Relaxed structures from a DFT study of Ga on Cd's site in CdSe (P63mc)

They can include metastable forms and reference structures, such as a clean host or a free molecule. Learned potentials proposed many of the starting structures, and made any amorphous part.

A periodic cell (23 Cd, 1 Ga and 24 Se atoms, charge +1), relaxed in r2SCAN+rVV10:
48
Lattice="8.6326 0 -7.0431 -4.3163 7.476 -7.0431 4.3163 7.476 7.0431" pbc="T T T"
Se 2.132 8.735 -7.952
Se 4.295 4.979 -7.918
Se 6.46 8.692 -7.948
Cd 4.336 2.513 -6.999
Ga 8.626 2.489 -7.034
Cd -2.199 6.228 -7.005
Cd 2.14 6.24 -7.036
Cd 6.451 6.2 -7.041
Cd 8.618 9.942 -7.034
Cd 4.307 9.962 -7.037
Cd 6.503 13.701 -7.045
Se 8.644 2.498 -4.588
Se 4.305 2.494 -4.357
Se -2.143 6.218 -4.362
Se 2.142 6.232 -4.383
Se 6.474 6.233 -4.405
Se 0.009 9.975 -4.411
Se 4.322 9.972 -4.394
Se 8.649 9.956 -4.382
Se 6.484 13.707 -4.408
Cd 6.479 1.243 -3.558
Cd -2.137 8.722 -3.553
Cd 2.129 1.255 -3.509
Cd 0.015 4.948 -3.509
Cd 4.311 5.003 -3.522
Cd 8.631 4.996 -3.55
Cd 2.165 8.725 -3.514
Cd 6.48 8.726 -3.514
Cd 8.631 12.449 -3.521
Cd 0.021 12.462 -3.526
Cd 4.323 12.464 -3.516
Se 4.319 4.994 -0.875
Se 8.655 4.987 -0.903
Se 2.136 8.673 -0.867
Se 6.518 8.727 -0.867
Se 0.001 12.438 -0.879
Se 4.282 12.489 -0.869
Se 1.983 1.33 -0.8
Se -0.004 4.791 -0.799
Se 10.95 8.819 -0.8
Cd 4.311 9.961 -0.052
Cd 4.295 2.511 -0.006
Cd 2.163 6.192 0.043
Cd 6.489 6.229 0.005
Se 4.324 9.97 2.608
Se 2.168 6.248 2.685
Se 6.488 6.249 2.658
Cd 2.192 8.753 3.531

A periodic cell (23 Cd, 1 Ga and 24 Se atoms, charge -1), relaxed in r2SCAN+rVV10:
48
Lattice="8.6326 0 -7.0431 -4.3163 7.476 -7.0431 4.3163 7.476 7.0431" pbc="T T T"
Cd 4.347 5.024 -10.588
Se 4.327 4.935 -7.949
Se 2.122 8.704 -7.884
Se 6.479 8.683 -7.901
Cd 2.18 6.184 -7.074
Cd 6.561 6.163 -7.083
Cd -2.129 6.353 -7.135
Cd -0.15 9.845 -7.092
Cd 4.309 9.937 -7.057
Cd 6.537 13.711 -7.05
Ga 7.189 3.291 -6.34
Se -2.115 6.224 -4.451
Se 4.301 2.45 -4.404
Se 8.728 2.476 -4.377
Se 2.211 6.232 -4.419
Se 6.531 6.265 -4.397
Se 0.05 9.988 -4.42
Se 4.343 10.009 -4.403
Se 8.662 9.992 -4.406
Se 6.5 13.762 -4.397
Cd 4.375 4.963 -3.554
Cd 6.528 1.312 -3.48
Cd 0.028 4.989 -3.544
Cd 8.669 4.965 -3.472
Cd -2.066 8.693 -3.514
Cd 2.195 8.73 -3.538
Cd 6.5 8.753 -3.538
Cd 4.335 12.515 -3.542
Cd 2.171 1.28 -3.321
Se 0.07 4.849 -0.914
Se 4.359 4.908 -0.896
Se 2.167 8.661 -0.889
Se 6.425 8.672 -0.895
Se 10.846 8.697 -0.896
Se 0.043 12.424 -0.876
Se 4.312 12.441 -0.892
Se 8.664 4.974 -0.828
Se 1.877 1.368 -0.742
Cd 8.609 9.859 -0.052
Cd 2.176 6.137 -0.04
Cd 6.472 6.187 0.025
Cd 0.02 9.931 -0.012
Cd 4.294 9.949 0.001
Se 2.163 6.239 2.621
Se 4.362 9.96 2.622
Se 6.478 6.291 2.668
Cd 4.326 5.005 3.52
Cd 2.197 8.74 3.516

A periodic cell (47 Cd, 1 Ga and 48 Se atoms, charge +1), relaxed in r2SCAN+rVV10:
96
Lattice="0 0 14.0861 12.9489 7.476 0 0 14.9521 0" pbc="T T T"
Cd 4.291 2.523 0.015
Cd 2.172 6.188 0.033
Cd 6.486 6.236 0.012
Cd 4.312 9.964 -0.001
Cd 8.65 9.999 0.033
Ga 12.944 9.964 0.012
Cd 2.108 13.701 0.032
Cd 6.449 13.712 0.012
Cd 10.762 13.666 0.017
Cd 12.945 17.417 0.012
Cd 10.826 21.176 0.016
Se 0.001 2.491 2.454
Se 4.321 2.501 2.649
Se 4.316 9.966 2.646
Se 8.632 17.443 2.642
Se 2.169 6.227 2.664
Se 6.476 6.23 2.654
Se -0.001 9.962 2.655
Se 8.627 9.978 2.664
Se 2.149 13.694 2.663
Se 6.469 13.706 2.655
Se 10.777 13.703 2.651
Se 10.796 21.171 2.65
Cd 2.16 8.73 3.54
Cd 6.464 8.718 3.54
Cd 10.78 8.711 3.484
Cd 4.321 12.451 3.54
Cd 12.945 12.474 3.487
Cd 2.175 16.191 3.485
Cd 6.481 16.197 3.534
Cd 10.786 16.201 3.534
Cd 8.629 19.929 3.533
Cd 4.33 4.987 3.551
Cd 8.619 12.47 3.553
Cd 12.943 19.919 3.552
Se 2.15 1.25 6.128
Se -0.001 4.973 6.129
Se 10.8 8.726 6.127
Se 4.316 4.981 6.193
Se 2.161 8.714 6.183
Se 6.478 8.727 6.183
Se 4.308 12.459 6.183
Se 8.633 12.46 6.194
Se 6.468 16.202 6.178
Se 10.788 16.187 6.179
Se 8.641 19.938 6.178
Se 12.946 19.935 6.194
Cd 0.001 2.491 7.013
Cd 2.148 6.219 7.048
Cd 6.48 6.231 7.049
Cd 8.646 9.961 7.048
Cd 2.155 13.718 7.048
Cd 6.468 13.709 7.05
Cd 12.947 17.436 7.049
Cd 4.303 2.484 7.053
Cd 10.791 6.244 7.052
Cd 4.316 9.966 7.062
Cd 10.802 13.696 7.054
Cd 8.632 17.443 7.051
Se 0.001 2.491 9.659
Se 2.139 6.219 9.706
Se 6.474 6.229 9.696
Se 10.788 6.254 9.709
Se -0.001 9.964 9.697
Se 4.316 9.966 9.713
Se 8.649 9.954 9.706
Se 2.158 13.725 9.706
Se 6.471 13.704 9.697
Se 10.812 13.691 9.711
Se 4.295 17.429 9.709
Se 8.632 17.442 9.703
Cd 4.316 4.982 10.549
Cd 8.63 12.458 10.548
Cd 12.946 19.933 10.546
Cd 2.128 1.256 10.579
Cd 0.005 4.95 10.579
Cd 8.633 4.984 10.568
Cd 2.155 8.718 10.576
Cd 6.477 8.719 10.575
Cd 10.817 8.742 10.579
Cd 4.313 12.461 10.575
Cd 6.472 16.196 10.569
Cd 10.79 16.193 10.569
Se 4.328 4.992 13.2
Se 8.659 5.003 13.22
Se 2.151 8.675 13.227
Se 6.508 8.736 13.226
Se 4.275 12.481 13.226
Se 8.606 12.463 13.2
Se 6.434 16.209 13.22
Se 10.79 16.155 13.221
Se 12.944 19.909 13.198
Se 1.987 1.334 13.289
Se 10.95 8.815 13.289
Se 12.944 12.266 13.29
Cd 8.628 17.44 14.082

A periodic cell (23 Cd, 1 Ga and 24 Se atoms, net moment 1 μB), relaxed in HSE06:
48
Lattice="8.6326 0 -7.0431 -4.3163 7.476 -7.0431 4.3163 7.476 7.0431" pbc="T T T"
Se 4.303 4.976 -7.92
Se 2.137 8.73 -7.939
Se 6.467 8.704 -7.938
Cd 4.326 2.505 -7.004
Ga 8.627 2.491 -7.029
Cd -2.186 6.229 -7.009
Cd 2.148 6.24 -7.036
Cd 6.462 6.209 -7.048
Cd 8.624 9.95 -7.034
Cd 4.309 9.964 -7.039
Cd 6.488 13.703 -7.049
Se 8.641 2.489 -4.536
Se 4.306 2.49 -4.363
Se -2.145 6.218 -4.37
Se 2.15 6.23 -4.386
Se 6.476 6.231 -4.408
Se 0.008 9.969 -4.405
Se 4.321 9.971 -4.394
Se 8.647 9.96 -4.385
Se 6.478 13.707 -4.408
Cd 6.479 1.244 -3.542
Cd 2.131 1.254 -3.508
Cd 0.013 4.956 -3.511
Cd 4.315 4.998 -3.522
Cd 8.63 4.99 -3.54
Cd -2.144 8.722 -3.539
Cd 2.164 8.724 -3.517
Cd 6.48 8.726 -3.52
Cd 0.012 12.457 -3.519
Cd 4.32 12.465 -3.518
Cd 8.628 12.455 -3.521
Se 4.32 4.994 -0.877
Se 8.641 4.986 -0.894
Se 2.142 8.687 -0.874
Se 6.503 8.725 -0.875
Se 0.003 12.446 -0.875
Se 4.296 12.483 -0.874
Se 2.025 1.314 -0.817
Se 0.006 4.833 -0.824
Se 10.913 8.796 -0.818
Cd 4.302 2.509 -0.002
Cd 2.162 6.205 0.035
Cd 6.483 6.233 0.006
Cd 4.312 9.965 -0.046
Se 4.321 9.967 2.609
Se 2.166 6.24 2.674
Se 6.479 6.243 2.657
Cd 2.184 8.744 3.533

A periodic cell (23 Cd, 1 Ga and 24 Se atoms, charge +1), relaxed in DD-RSH-CAM:
48
Lattice="8.6326 0 -7.0431 -4.3163 7.476 -7.0431 4.3163 7.476 7.0431" pbc="T T T"
Se 2.132 8.735 -7.952
Se 4.295 4.979 -7.918
Se 6.46 8.692 -7.948
Cd 4.336 2.513 -6.999
Ga 8.626 2.489 -7.034
Cd -2.199 6.228 -7.005
Cd 2.14 6.24 -7.036
Cd 6.451 6.2 -7.041
Cd 8.618 9.942 -7.034
Cd 4.307 9.962 -7.037
Cd 6.503 13.701 -7.045
Se 8.644 2.498 -4.588
Se 4.305 2.494 -4.357
Se -2.143 6.218 -4.362
Se 2.142 6.232 -4.383
Se 6.474 6.233 -4.405
Se 0.009 9.975 -4.411
Se 4.322 9.972 -4.394
Se 8.649 9.956 -4.382
Se 6.484 13.707 -4.408
Cd 6.479 1.243 -3.558
Cd -2.137 8.722 -3.553
Cd 2.129 1.255 -3.509
Cd 0.015 4.948 -3.509
Cd 4.311 5.003 -3.522
Cd 8.631 4.996 -3.55
Cd 2.165 8.725 -3.514
Cd 6.48 8.726 -3.514
Cd 8.631 12.449 -3.521
Cd 0.021 12.462 -3.526
Cd 4.323 12.464 -3.516
Se 4.319 4.994 -0.875
Se 8.655 4.987 -0.903
Se 2.136 8.673 -0.867
Se 6.518 8.727 -0.867
Se 0.001 12.438 -0.879
Se 4.282 12.489 -0.869
Se 1.983 1.33 -0.8
Se -0.004 4.791 -0.799
Se 10.95 8.819 -0.8
Cd 4.311 9.961 -0.052
Cd 4.295 2.511 -0.006
Cd 2.163 6.192 0.043
Cd 6.489 6.229 0.005
Se 4.324 9.97 2.608
Se 2.168 6.248 2.685
Se 6.488 6.249 2.658
Cd 2.192 8.753 3.531

A periodic cell (23 Cd, 1 Ga and 24 Se atoms, charge -1), relaxed in DD-RSH-CAM:
48
Lattice="8.6326 0 -7.0431 -4.3163 7.476 -7.0431 4.3163 7.476 7.0431" pbc="T T T"
Cd 4.351 5.021 -10.59
Cd 2.21 8.773 -10.519
Se 4.326 4.944 -7.946
Se 2.115 8.709 -7.882
Se 6.474 8.7 -7.907
Cd 2.178 6.191 -7.074
Cd 6.543 6.188 -7.087
Cd -2.139 6.352 -7.12
Cd 4.3 9.941 -7.057
Cd 6.531 13.707 -7.051
Ga 7.206 3.282 -6.35
Se 4.311 2.449 -4.396
Se 8.717 2.473 -4.354
Se -2.101 6.217 -4.437
Se 2.217 6.227 -4.421
Se 6.532 6.256 -4.403
Se 0.055 9.979 -4.417
Se 4.347 10.002 -4.404
Se 8.666 9.988 -4.406
Se 6.502 13.75 -4.397
Cd 4.382 4.96 -3.56
Cd 0.043 4.974 -3.542
Cd 8.67 4.964 -3.474
Cd -2.063 8.69 -3.518
Cd 2.199 8.723 -3.542
Cd 6.504 8.744 -3.54
Cd 4.336 12.505 -3.54
Cd 2.174 1.274 -3.332
Se 0.055 4.886 -0.912
Se 4.356 4.919 -0.901
Se 2.164 8.667 -0.892
Se 6.428 8.68 -0.897
Se 10.821 8.695 -0.898
Se 0.041 12.425 -0.877
Se 4.305 12.457 -0.89
Se 1.9 1.359 -0.755
Se 8.655 4.976 -0.831
Cd 4.166 2.386 -0.046
Cd 2.178 6.146 -0.037
Cd 6.468 6.193 0.025
Cd 0.018 9.934 -0.011
Cd 8.601 9.873 -0.044
Cd 4.291 9.959 -0.005
Se 2.171 6.228 2.623
Se 4.361 9.955 2.619
Se 6.482 6.28 2.671
Cd 4.33 4.994 3.519
Cd 2.2 8.731 3.514

A periodic cell (23 Cd, 1 Ga and 24 Se atoms, net moment 1 μB), relaxed in DD-RSH-CAM:
48
Lattice="8.6326 0 -7.0431 -4.3163 7.476 -7.0431 4.3163 7.476 7.0431" pbc="T T T"
Se 4.302 4.975 -7.916
Se 2.135 8.728 -7.937
Se 6.462 8.701 -7.934
Cd 6.466 6.205 -7.052
Cd 4.327 2.5 -7.011
Ga 8.62 2.487 -7.029
Cd -2.187 6.233 -7.013
Cd 2.147 6.237 -7.037
Cd 8.621 9.948 -7.035
Cd 4.306 9.961 -7.041
Se 8.645 2.492 -4.547
Se 4.312 2.492 -4.366
Se -2.143 6.224 -4.371
Se 2.154 6.23 -4.386
Se 6.481 6.231 -4.41
Se 0.007 9.971 -4.406
Se 4.324 9.974 -4.394
Se 8.649 9.964 -4.386
Se 6.482 13.713 -4.408
Cd 6.487 1.248 -3.539
Cd 2.136 1.257 -3.506
Cd 0.015 4.96 -3.509
Cd 4.322 4.998 -3.521
Cd 8.632 4.987 -3.538
Cd -2.145 8.726 -3.535
Cd 2.165 8.724 -3.519
Cd 6.485 8.724 -3.522
Cd 0.014 12.458 -3.518
Cd 4.323 12.468 -3.52
Cd 8.631 12.459 -3.52
Se 4.315 4.991 -0.874
Se 8.639 4.984 -0.89
Se 2.139 8.687 -0.874
Se 6.499 8.723 -0.874
Se -0.001 12.447 -0.871
Se 4.292 12.48 -0.873
Se 2.01 1.323 -0.812
Se 0.005 4.815 -0.82
Se 10.919 8.798 -0.816
Cd 4.298 2.505 -0.006
Cd 2.157 6.203 0.029
Cd 6.481 6.231 0.006
Cd 10.8 6.229 -0.008
Cd 4.309 9.962 -0.044
Se 4.322 9.97 2.615
Se 2.166 6.239 2.672
Se 6.48 6.246 2.658
Cd 2.183 8.742 3.535

A periodic cell (23 Cd, 1 Ga and 24 Se atoms, charge +1), relaxed in HSE06:
48
Lattice="8.6326 0 -7.0431 -4.3163 7.476 -7.0431 4.3163 7.476 7.0431" pbc="T T T"
Se 2.132 8.735 -7.952
Se 4.295 4.979 -7.918
Se 6.46 8.692 -7.948
Cd 4.336 2.513 -6.999
Ga 8.626 2.489 -7.034
Cd -2.199 6.228 -7.005
Cd 2.14 6.24 -7.036
Cd 6.451 6.2 -7.041
Cd 8.618 9.942 -7.034
Cd 4.307 9.962 -7.037
Cd 6.503 13.701 -7.045
Se 8.644 2.498 -4.588
Se 4.305 2.494 -4.357
Se -2.143 6.218 -4.362
Se 2.142 6.232 -4.383
Se 6.474 6.233 -4.405
Se 0.009 9.975 -4.411
Se 4.322 9.972 -4.394
Se 8.649 9.956 -4.382
Se 6.484 13.707 -4.408
Cd 6.479 1.243 -3.558
Cd -2.137 8.722 -3.553
Cd 2.129 1.255 -3.509
Cd 0.015 4.948 -3.509
Cd 4.311 5.003 -3.522
Cd 8.631 4.996 -3.55
Cd 2.165 8.725 -3.514
Cd 6.48 8.726 -3.514
Cd 8.631 12.449 -3.521
Cd 0.021 12.462 -3.526
Cd 4.323 12.464 -3.516
Se 4.319 4.994 -0.875
Se 8.655 4.987 -0.903
Se 2.136 8.673 -0.867
Se 6.518 8.727 -0.867
Se 0.001 12.438 -0.879
Se 4.282 12.489 -0.869
Se 1.983 1.33 -0.8
Se -0.004 4.791 -0.799
Se 10.95 8.819 -0.8
Cd 4.311 9.961 -0.052
Cd 4.295 2.511 -0.006
Cd 2.163 6.192 0.043
Cd 6.489 6.229 0.005
Se 4.324 9.97 2.608
Se 2.168 6.248 2.685
Se 6.488 6.249 2.658
Cd 2.192 8.753 3.531

A periodic cell (23 Cd, 1 Ga and 24 Se atoms, atomic moments summing to 0.6 μB), relaxed in HSE06:
48
Lattice="8.6326 0 -7.0431 -4.3163 7.476 -7.0431 4.3163 7.476 7.0431" pbc="T T T"
Se 4.303 4.976 -7.92
Se 2.137 8.73 -7.939
Se 6.467 8.704 -7.938
Cd 4.326 2.505 -7.004
Ga 8.627 2.491 -7.029
Cd -2.186 6.229 -7.009
Cd 2.148 6.24 -7.036
Cd 6.462 6.209 -7.048
Cd 8.624 9.95 -7.034
Cd 4.309 9.964 -7.039
Cd 6.488 13.703 -7.049
Se 8.641 2.489 -4.536
Se 4.306 2.49 -4.363
Se -2.145 6.218 -4.37
Se 2.15 6.23 -4.386
Se 6.476 6.231 -4.408
Se 0.008 9.969 -4.405
Se 4.321 9.971 -4.394
Se 8.647 9.96 -4.385
Se 6.478 13.707 -4.408
Cd 6.479 1.244 -3.542
Cd 2.131 1.254 -3.508
Cd 0.013 4.956 -3.511
Cd 4.315 4.998 -3.522
Cd 8.63 4.99 -3.54
Cd -2.144 8.722 -3.539
Cd 2.164 8.724 -3.517
Cd 6.48 8.726 -3.52
Cd 0.012 12.457 -3.519
Cd 4.32 12.465 -3.518
Cd 8.628 12.455 -3.521
Se 4.32 4.994 -0.877
Se 8.641 4.986 -0.894
Se 2.142 8.687 -0.874
Se 6.503 8.725 -0.875
Se 0.003 12.446 -0.875
Se 4.296 12.483 -0.874
Se 2.025 1.314 -0.817
Se 0.006 4.833 -0.824
Se 10.913 8.796 -0.818
Cd 4.302 2.509 -0.002
Cd 2.162 6.205 0.035
Cd 6.483 6.233 0.006
Cd 4.312 9.965 -0.046
Se 4.321 9.967 2.609
Se 2.166 6.24 2.674
Se 6.479 6.243 2.657
Cd 2.184 8.744 3.533

A periodic cell (23 Cd, 1 Ga and 24 Se atoms, charge -1), relaxed in HSE06:
48
Lattice="8.6326 0 -7.0431 -4.3163 7.476 -7.0431 4.3163 7.476 7.0431" pbc="T T T"
Cd 4.352 5.02 -10.586
Cd 2.212 8.773 -10.52
Se 4.329 4.942 -7.941
Se 2.117 8.707 -7.883
Se 6.474 8.703 -7.906
Cd 2.179 6.191 -7.072
Cd 6.545 6.193 -7.089
Cd -2.139 6.35 -7.121
Cd 4.299 9.941 -7.056
Cd 6.527 13.707 -7.052
Ga 7.199 3.288 -6.348
Se 4.315 2.452 -4.399
Se 8.717 2.473 -4.354
Se -2.102 6.219 -4.437
Se 2.217 6.227 -4.421
Se 6.531 6.252 -4.406
Se 0.053 9.978 -4.418
Se 4.348 10 -4.403
Se 8.666 9.988 -4.405
Se 6.503 13.748 -4.396
Cd 4.38 4.961 -3.556
Cd 0.042 4.976 -3.541
Cd 8.669 4.963 -3.475
Cd -2.066 8.692 -3.516
Cd 2.199 8.723 -3.541
Cd 6.505 8.741 -3.541
Cd 4.337 12.503 -3.539
Cd 2.178 1.274 -3.335
Se 0.055 4.89 -0.913
Se 4.354 4.919 -0.898
Se 2.165 8.67 -0.893
Se 6.426 8.678 -0.899
Se 10.819 8.695 -0.898
Se 0.039 12.426 -0.876
Se 4.307 12.456 -0.889
Se 1.905 1.356 -0.76
Se 8.654 4.975 -0.833
Cd 4.168 2.383 -0.048
Cd 2.176 6.15 -0.038
Cd 6.469 6.192 0.024
Cd 0.018 9.934 -0.01
Cd 8.6 9.869 -0.047
Cd 4.291 9.959 -0.003
Se 2.172 6.228 2.622
Se 4.361 9.955 2.622
Se 6.484 6.279 2.67
Cd 4.33 4.994 3.519
Cd 2.199 8.73 3.515

A periodic cell (24 Cd and 24 Se atoms), relaxed in DD-RSH-CAM:
48
Lattice="8.6326 0 -7.0431 -4.3163 7.476 -7.0431 4.3163 7.476 7.0431" pbc="T T T"
Cd 4.361 4.967 -10.562
Cd 2.129 8.706 -10.56
Se 4.333 4.992 -7.916
Se 2.151 8.692 -7.913
Se 6.445 8.729 -7.914
Cd 8.626 2.444 -7.041
Cd 2.152 6.182 -7.041
Cd 6.505 6.246 -7.038
Cd 8.626 9.92 -7.041
Cd 0.03 9.984 -7.038
Cd 4.274 9.985 -7.039
Cd 6.505 13.722 -7.038
Se 4.323 2.523 -4.393
Se 8.616 2.484 -4.394
Se 2.141 6.222 -4.394
Se 6.502 6.223 -4.392
Se -2.151 6.261 -4.393
Se 0.028 9.961 -4.392
Se 4.323 9.999 -4.393
Se 8.616 9.96 -4.394
Se 6.502 13.699 -4.392
Cd 2.202 1.229 -3.519
Cd -0.03 4.967 -3.517
Cd 4.322 5.031 -3.518
Cd 8.677 4.967 -3.519
Cd 2.202 8.705 -3.519
Cd 6.445 8.705 -3.517
Cd -2.152 8.769 -3.518
Cd -0.03 12.444 -3.517
Cd 4.322 12.507 -3.518
Se 2.174 1.254 -0.872
Se -0.007 4.954 -0.87
Se 4.287 4.991 -0.871
Se 8.649 4.992 -0.873
Se 2.174 8.731 -0.872
Se 6.468 8.692 -0.87
Se 10.761 8.729 -0.871
Se -0.007 12.43 -0.87
Se 4.287 12.468 -0.871
Cd 2.115 6.247 0.004
Cd 6.468 6.182 0.002
Cd 4.346 9.984 0.005
Cd 8.59 9.985 0.004
Cd 2.115 13.723 0.004
Se 6.458 6.222 2.649
Se 2.165 6.261 2.651
Se 4.344 9.961 2.651
Cd 2.164 8.769 3.525

A periodic cell (23 Cd, 1 Ga and 24 Se atoms, charge +1), relaxed in DD-RSH-CAM:
48
Lattice="8.6326 0 -7.0431 -4.3163 7.476 -7.0431 4.3163 7.476 7.0431" pbc="T T T"
Cd 4.352 4.965 -10.567
Se 4.311 4.986 -7.92
Se 2.129 8.715 -7.944
Se 6.442 8.709 -7.94
Cd 4.288 2.526 -7.003
Cd 2.14 6.2 -7.039
Cd 6.477 6.216 -7.048
Cd 8.625 9.916 -7.039
Cd 4.273 9.985 -7.032
Cd 6.517 13.715 -7.044
Se 8.629 2.485 -4.597
Se 4.31 2.521 -4.358
Se 2.128 6.225 -4.385
Se 6.494 6.231 -4.408
Se -2.143 6.255 -4.367
Se 0.026 9.97 -4.4
Se 4.323 10.002 -4.39
Se 8.628 9.955 -4.385
Se 6.505 13.701 -4.407
Cd 6.45 1.224 -3.55
Cd 8.66 4.985 -3.552
Cd 2.161 1.245 -3.523
Cd -0.019 4.948 -3.51
Cd 4.316 5.045 -3.522
Cd 2.199 8.71 -3.518
Cd 6.451 8.716 -3.515
Cd -2.14 8.766 -3.542
Cd -0.006 12.45 -3.521
Cd 4.323 12.51 -3.517
Se 4.3 5.001 -0.875
Se 8.659 4.996 -0.905
Se 2.152 8.675 -0.869
Se 6.505 8.704 -0.87
Se -0.003 12.429 -0.874
Se 4.274 12.485 -0.871
Se 2.019 1.315 -0.809
Se -0.006 4.749 -0.792
Se 10.939 8.822 -0.803
Ga 0.017 2.415 -0.001
Cd 4.332 2.531 0.008
Cd 2.136 6.199 0.046
Cd 6.48 6.194 0.006
Cd 4.332 9.967 -0.04
Cd 2.105 13.706 0.032
Se 4.335 9.969 2.619
Se 6.468 6.243 2.658
Se 2.17 6.266 2.684
Cd 2.179 8.784 3.521

A periodic cell (23 Cd, 1 Ga and 24 Se atoms, charge -1), relaxed in DD-RSH-CAM:
48
Lattice="8.6326 0 -7.0431 -4.3163 7.476 -7.0431 4.3163 7.476 7.0431" pbc="T T T"
Cd 4.362 4.992 -10.597
Cd 2.202 8.781 -10.499
Se 4.331 4.947 -7.949
Se 2.104 8.708 -7.868
Se 6.447 8.725 -7.895
Cd 2.172 6.177 -7.077
Cd 6.527 6.223 -7.088
Cd -2.15 6.327 -7.122
Cd 4.263 9.982 -7.051
Cd 6.545 13.736 -7.045
Ga 7.234 3.29 -6.347
Se 4.314 2.466 -4.393
Se -2.098 6.206 -4.442
Se 2.212 6.211 -4.431
Se 6.545 6.239 -4.405
Se 0.066 9.958 -4.407
Se 4.351 10.007 -4.401
Se 8.651 9.968 -4.413
Se 6.514 13.753 -4.388
Se 8.728 2.446 -4.348
Cd 0.037 4.943 -3.553
Cd 8.698 4.943 -3.497
Cd 4.378 4.982 -3.55
Cd -2.055 8.675 -3.499
Cd 2.222 8.697 -3.54
Cd 6.488 8.716 -3.541
Cd 0.002 12.448 -3.524
Cd 4.329 12.525 -3.548
Cd 2.182 1.283 -3.332
Se 0.049 4.926 -0.915
Se 4.347 4.922 -0.895
Se 2.184 8.686 -0.891
Se 6.436 8.665 -0.901
Se 10.802 8.718 -0.898
Se 0.032 12.414 -0.877
Se 4.306 12.456 -0.902
Se 1.904 1.342 -0.761
Se 8.673 4.998 -0.849
Cd 4.148 2.391 -0.033
Cd 2.18 6.172 -0.025
Cd 6.476 6.171 0.016
Cd 0.013 9.913 -0.014
Cd 8.581 9.889 -0.036
Cd 4.327 9.972 -0.016
Se 2.183 6.24 2.626
Se 4.362 9.938 2.609
Se 6.468 6.28 2.663
Cd 2.188 8.753 3.521

A periodic cell (23 Cd, 1 Ga and 24 Se atoms, atomic moments summing to 0.6 μB), relaxed in DD-RSH-CAM:
48
Lattice="8.6326 0 -7.0431 -4.3163 7.476 -7.0431 4.3163 7.476 7.0431" pbc="T T T"
Cd 4.354 4.971 -10.565
Se 4.33 4.985 -7.919
Se 2.137 8.706 -7.931
Se 6.445 8.712 -7.926
Cd 6.506 6.216 -7.055
Ga 8.623 2.429 -7.038
Cd 4.292 2.512 -7.022
Cd -2.2 6.247 -7.024
Cd 2.154 6.195 -7.038
Cd 8.626 9.919 -7.041
Cd 4.277 9.985 -7.037
Cd 6.509 13.722 -7.043
Se 8.629 2.479 -4.566
Se 4.315 2.519 -4.373
Se 2.134 6.221 -4.387
Se 6.504 6.223 -4.41
Se -2.143 6.262 -4.378
Se 0.024 9.966 -4.396
Se 4.322 10.002 -4.392
Se 8.623 9.959 -4.389
Se 6.503 13.708 -4.4
Cd 2.17 1.246 -3.515
Cd 6.46 1.236 -3.534
Cd -0.023 4.959 -3.504
Cd 4.322 5.038 -3.523
Cd 8.664 4.967 -3.537
Cd 2.197 8.707 -3.521
Cd 6.45 8.708 -3.523
Cd -2.154 8.772 -3.523
Cd -0.021 12.447 -3.515
Cd 4.321 12.511 -3.519
Se 4.293 4.997 -0.876
Se 8.654 4.997 -0.889
Se 2.157 8.691 -0.874
Se 6.494 8.698 -0.877
Se -0.002 12.434 -0.868
Se 4.284 12.478 -0.871
Se 2.022 1.329 -0.814
Se 0.004 4.771 -0.815
Se 10.912 8.802 -0.822
Cd 4.334 2.52 0.007
Cd 2.122 6.211 0.025
Cd 6.473 6.192 0.005
Cd 4.335 9.965 -0.028
Se 4.335 9.967 2.628
Se 6.458 6.238 2.657
Se 2.162 6.261 2.667
Cd 2.168 8.774 3.525
